Relaxed structures: CoNi3Cu2Al6

The amount of Hg in CoNi3Cu2Al6 was varied, by putting it in place of one Al atom (site 2 of 6) in cells of 24 and 12 atoms. In each cell the atoms and the lattice relaxed.

CoNi3Cu2Al6 (P4mm), spin-polarized, relaxed in PBEsol (our DFT code):
{"group": "P4mm", "cell": {"a": 2.883, "c": 17.349}, "sites": [["Al", "1a", 0, 0, 0.0016], ["Al", "1a", 0, 0, 0.1608], ["Al", "1a", 0, 0, 0.3235], ["Al", "1a", 0, 0, 0.4996], ["Al", "1a", 0, 0, 0.6762], ["Al", "1a", 0, 0, 0.8382], ["Co", "1b", 0.5, 0.5, 0.0813], ["Cu", "1b", 0.5, 0.5, 0.4127], ["Cu", "1b", 0.5, 0.5, 0.5866], ["Ni", "1b", 0.5, 0.5, 0.2443], ["Ni", "1b", 0.5, 0.5, 0.7555], ["Ni", "1b", 0.5, 0.5, 0.9197]]}

CoNi3Cu2Al6 (P4mm), spin-polarized, relaxed in HSE06 (our DFT code) (doubtful):
{"group": "P4mm", "cell": {"a": 2.896, "c": 17.529}, "sites": [["Al", "1a", 0, 0, 0.0009], ["Al", "1a", 0, 0, 0.1606], ["Al", "1a", 0, 0, 0.3215], ["Al", "1a", 0, 0, 0.4998], ["Al", "1a", 0, 0, 0.6789], ["Al", "1a", 0, 0, 0.8383], ["Co", "1b", 0.5, 0.5, 0.081], ["Cu", "1b", 0.5, 0.5, 0.4117], ["Cu", "1b", 0.5, 0.5, 0.5876], ["Ni", "1b", 0.5, 0.5, 0.245], ["Ni", "1b", 0.5, 0.5, 0.7561], ["Ni", "1b", 0.5, 0.5, 0.9186]]}

Hg substituting for Al (site 2 of 6) in CoNi3Cu2Al6 (P4mm), 8.33% Hg, spin-polarized, relaxed in PBEsol (our DFT code):
24
Lattice="-2.8773 2.8773 0 -2.8773 -2.8773 0 2.8773 0 17.8075" pbc="T T T"
Al -2.877 0 0.156
Al 0 0 0.155
Co -1.439 -1.439 1.561
Co -1.439 1.439 1.561
Al -2.877 0 2.934
Al 0 0 2.935
Ni -1.439 -1.439 4.39
Ni -1.439 1.439 4.39
Al -2.877 0 5.755
Al 0 0 5.755
Cu -1.439 -1.439 7.307
Cu -1.439 1.439 7.307
Al -2.877 0 8.836
Al 0 0 8.832
Cu -1.439 -1.439 10.355
Cu -1.439 1.439 10.355
Al -2.877 0 11.922
Al 0 0 11.916
Ni -1.439 -1.439 13.22
Ni -1.439 1.439 13.22
Al -2.877 0 14.932
Hg 0 0 14.914
Ni -1.439 -1.439 16.588
Ni -1.439 1.439 16.588

Hg substituting for Al (site 2 of 6) in CoNi3Cu2Al6 (P4mm), 8.33% Hg, spin-polarized, relaxed in r2SCAN (VASP) (doubtful):
24
Lattice="-2.8916 2.8916 0 -2.8916 -2.8916 0 2.8916 0 17.725" pbc="T T T"
Al -2.892 0 0.175
Al 0 0 0.17
Co -1.446 -1.446 1.566
Co -1.446 1.446 1.566
Al -2.892 0 2.921
Al 0 0 2.921
Ni -1.446 -1.446 4.382
Ni -1.446 1.446 4.382
Al -2.892 0 5.729
Al 0 0 5.729
Cu -1.446 -1.446 7.265
Cu -1.446 1.446 7.265
Al -2.892 0 8.785
Al 0 0 8.782
Cu -1.446 -1.446 10.295
Cu -1.446 1.446 10.295
Al 0 0 11.848
Al -2.892 0 11.862
Ni -1.446 -1.446 13.142
Ni -1.446 1.446 13.142
Hg 0 0 14.842
Al -2.892 0 14.866
Ni -1.446 -1.446 16.522
Ni -1.446 1.446 16.522

Hg substituting for Al (site 2 of 6) in CoNi3Cu2Al6 (P4mm), 16.7% Hg, spin-polarized, relaxed in PBEsol (our DFT code):
12
Lattice="2.912 0 0 0 2.912 0 0 0 17.7333" pbc="T T T"
Al 0 0 0.234
Co 1.456 1.456 1.64
Al 0 0 2.98
Ni 1.456 1.456 4.416
Al 0 0 5.757
Cu 1.456 1.456 7.258
Al 0 0 8.751
Cu 1.456 1.456 10.232
Al 0 0 11.77
Ni 1.456 1.456 13.002
Hg 0 0 14.842
Ni 1.456 1.456 16.651

Hg substituting for Al (site 2 of 6) in CoNi3Cu2Al6 (P4mm), 16.7% Hg, spin-polarized, relaxed in r2SCAN (VASP):
12
Lattice="2.9146 0 0 0 2.9146 0 0 0 17.8573" pbc="T T T"
Al 0 0 0.274
Co 1.457 1.457 1.671
Al 0 0 3.009
Ni 1.457 1.457 4.457
Al 0 0 5.795
Cu 1.457 1.457 7.3
Al 0 0 8.796
Cu 1.457 1.457 10.283
Al 0 0 11.824
Ni 1.457 1.457 13.059
Hg 0 0 14.946
Ni 1.457 1.457 16.799

Hg substituting for Al (site 2 of 6) in CoNi3Cu2Al6 (P4mm), 16.7% Hg, spin-polarized, relaxed in HSE06 (our DFT code) (doubtful):
12
Lattice="2.9202 0 0 0 2.9202 0 0 0 18.0817" pbc="T T T"
Al 0 0 0.252
Co 1.46 1.46 1.667
Al 0 0 3.04
Ni 1.46 1.46 4.524
Al 0 0 5.839
Cu 1.46 1.46 7.381
Al 0 0 8.921
Cu 1.46 1.46 10.448
Al 0 0 12.038
Ni 1.46 1.46 13.237
Hg 0 0 15.118
Ni 1.46 1.46 16.985
